Relaxed structures: Fe5Co3

In Fe5Co3, every Co atom was replaced by Ni or Pt. Each began in the structure of Fe5Co3, and the atoms and the lattice relaxed within its symmetry.

Fe5Co3 (Im-3m), spin-polarized, relaxed in PBE (GPAW):
{"group": "Im-3m", "cell": {"a": 5.705}, "sites": [["Co", "6b", 0, 0, 0.5], ["Fe", "2a", 0, 0, 0], ["Fe", "8c", 0.25, 0.25, 0.25]]}

Fe5Pt3 (Im-3m), spin-polarized, unstable to distortion according to a learned potential, relaxed in PBEsol (SIESTA):
{"group": "Im-3m", "cell": {"a": 5.965}, "sites": [["Fe", "2a", 0, 0, 0], ["Fe", "8c", 0.25, 0.25, 0.25], ["Pt", "6b", 0, 0, 0.5]]}

Fe5Pt3 (Im-3m), held on the lattice of Fe5Co3, spin-polarized, relaxed in PBE (GPAW):
{"group": "Im-3m", "cell": {"a": 5.705}, "sites": [["Fe", "2a", 0, 0, 0], ["Fe", "8c", 0.25, 0.25, 0.25], ["Pt", "6b", 0, 0, 0.5]]}

Fe5Pt3 (Im-3m), held on the lattice of Fe5Co3, spin-polarized, relaxed in PBEsol (SIESTA):
{"group": "Im-3m", "cell": {"a": 5.616}, "sites": [["Fe", "2a", 0, 0, 0], ["Fe", "8c", 0.25, 0.25, 0.25], ["Pt", "6b", 0, 0, 0.5]]}
